Relaxed structures: CuRh2O4

In CuRh2O4, one O atom in 16 was replaced by N, P or Se. All runs used one cell of 28 atoms, in which the atoms and the lattice relaxed.

CuRh2O4 (Fd-3m), spin-polarized, relaxed in r2SCAN:
{"group": "Fd-3m", "origin": 2, "cell": {"a": 8.507}, "sites": [["Cu", "8b", 0.125, 0.125, 0.625], ["O", "32e", 0.011, 0.011, 0.239], ["Rh", "16c", 0, 0, 0]]}

N substituting for O in CuRh2O4 (Fd-3m), 1 in 16, spin-polarized, relaxed in r2SCAN (doubtful: the cells may differ in a second way, such as a distortion that only some of them made, so their differences needn't come from the stated change):
28
Lattice="4.3212 -0.0198 4.3212 4.3304 0 -4.3304 -0.0194 8.1617 -0.0194" pbc="T T T"
O 3.128 5.084 -3.106
O 5.488 1.028 -1.26
O 1.224 5.084 -1.202
O 3.132 7.118 -1.199
Rh 5.405 3.058 -1.098
Rh 3.259 5.11 -1.072
O 3.37 3.059 -0.96
O 5.306 5.09 -0.946
Cu -0.007 4.035 -0.007
Cu 4.287 8.147 -0.044
O 7.658 0.985 0.904
O 5.268 3.033 0.937
O 0.937 7.16 0.937
Rh 1.037 1.027 1.037
O 3.385 5.09 0.975
Rh 7.538 7.092 1.021
Rh 3.233 3.058 1.074
Rh 5.413 5.057 1.082
O 3.071 1.028 1.158
O 1.2 3.065 1.2
O 5.507 7.09 1.176
Cu 6.467 1.989 2.137
Cu 2.252 6.219 2.252
O 3.096 3.089 3.096
Rh 3.183 0.955 3.183
Rh 5.352 7.092 3.208
O 5.234 0.985 3.327
N 3.422 7.219 3.422

P substituting for O in CuRh2O4 (Fd-3m), 1 in 16, spin-polarized, relaxed in r2SCAN:
28
Lattice="4.3277 0.0445 4.3277 4.3293 0 -4.3293 0.0457 8.4311 0.0457" pbc="T T T"
O 3.428 1.075 -3.289
Cu 2.205 2.195 -2.124
O 5.586 1.149 -1.144
Rh 3.269 5.273 -1.06
O 3.263 7.273 -1.066
Rh 5.448 3.172 -1.04
O 1.041 1.075 -0.901
O 3.408 3.214 -0.921
O 5.273 5.169 -0.939
Cu 4.336 8.442 0.006
O 3.391 5.169 0.944
O 5.328 3.261 0.999
O 0.975 7.5 0.975
Rh 1.131 1.096 1.131
Rh 3.29 3.172 1.118
Rh 5.436 5.315 1.107
Rh 7.577 7.497 1.096
O 1.247 3.131 1.247
O 7.476 5.435 1.232
O 5.548 7.364 1.219
O 3.185 1.149 1.256
Cu 1.981 6.126 1.981
O 5.561 5.435 3.147
O 3.155 3.167 3.155
P 3.249 7.251 3.249
Rh 5.425 7.497 3.247
Rh 3.321 1.07 3.321
Cu 4.339 4.247 4.339

P substituting for O in CuRh2O4 (Fd-3m), 1 in 16, spin-polarized, relaxed in PBEsol (doubtful):
28
Lattice="4.3078 0.0786 4.3078 4.2543 0 -4.2543 0.0784 8.4886 0.0784" pbc="T T T"
O 3.392 1.075 -3.195
Cu 2.179 2.188 -2.075
O 5.527 1.174 -1.065
O 3.198 7.308 -1.056
Rh 5.396 3.199 -0.962
Rh 3.236 5.313 -1.018
O 1.06 1.075 -0.863
O 3.366 3.287 -0.888
O 5.227 5.188 -0.887
Cu 4.278 8.473 0.024
O 3.367 5.188 0.972
O 1.025 7.605 1.025
Rh 3.293 3.199 1.142
O 5.319 3.363 1.064
Rh 5.403 5.399 1.149
Rh 7.555 7.613 1.136
Rh 1.154 1.125 1.154
O 3.189 1.174 1.273
O 1.259 3.138 1.259
O 7.433 5.55 1.264
O 5.519 7.451 1.265
Cu 1.974 6.167 1.974
O 3.173 3.161 3.173
O 5.518 5.55 3.178
P 3.207 7.32 3.207
Rh 3.328 1.062 3.328
Rh 5.391 7.613 3.3
Cu 4.33 4.307 4.33

Se substituting for O in CuRh2O4 (Fd-3m), 1 in 16, spin-polarized, relaxed in r2SCAN:
28
Lattice="4.3276 -0.037 4.3276 4.3455 0 -4.3455 -0.0374 8.5045 -0.0374" pbc="T T T"
O 3.372 1.037 -3.376
Rh 3.226 7.453 -3.2
O 3.142 5.399 -3.109
Cu 2.178 2.114 -2.167
O 5.523 1.168 -1.227
O 1.237 5.399 -1.203
Rh 5.414 3.177 -1.096
Rh 3.262 5.289 -1.084
O 3.262 7.331 -1.084
Rh 1.145 7.453 -1.12
O 0.97 1.037 -0.974
O 3.366 3.211 -0.98
O 5.264 5.168 -0.977
Cu 4.385 0.005 0.039
Cu 0.013 4.267 0.013
O 5.293 3.213 0.948
O 3.368 5.168 0.918
O 0.908 7.559 0.908
Rh 1.067 1.098 1.067
Rh 3.249 3.177 1.069
Rh 5.427 5.268 1.081
O 3.119 1.168 1.177
O 1.198 3.157 1.198
O 5.536 7.305 1.191
Cu 1.814 6.061 1.814
O 3.113 3.272 3.113
Rh 3.223 1.143 3.223
Se 3.154 7.342 3.154

Se substituting for O in CuRh2O4 (Fd-3m), 1 in 16, spin-polarized, relaxed in PBEsol (doubtful):
28
Lattice="4.2963 -0.0155 4.2963 4.2359 0 -4.2359 -0.0155 8.6468 -0.0155" pbc="T T T"
Rh 3.122 7.584 -3.07
O 3.078 5.537 -3.033
Cu 2.143 2.186 -2.092
O 1.203 5.537 -1.158
O 5.399 1.213 -1.143
Rh 1.166 7.584 -1.114
Rh 5.343 3.221 -1.006
Rh 3.21 5.388 -1.026
O 3.256 7.415 -0.98
O 3.301 3.335 -0.935
O 5.2 5.209 -0.923
Cu 4.306 0.065 0.07
Cu 0.069 4.367 0.069
O 0.899 7.697 0.899
O 7.557 0.989 1.029
O 5.265 3.344 1.029
O 3.313 5.209 0.964
Rh 1.054 1.099 1.054
Rh 3.23 3.221 1.108
Rh 5.348 5.374 1.112
O 3.093 1.213 1.163
O 1.187 3.132 1.187
O 5.412 7.401 1.176
Cu 1.812 6.211 1.812
O 3.14 3.303 3.14
Se 3.134 7.529 3.134
Rh 3.203 1.194 3.203
O 5.265 0.989 3.321
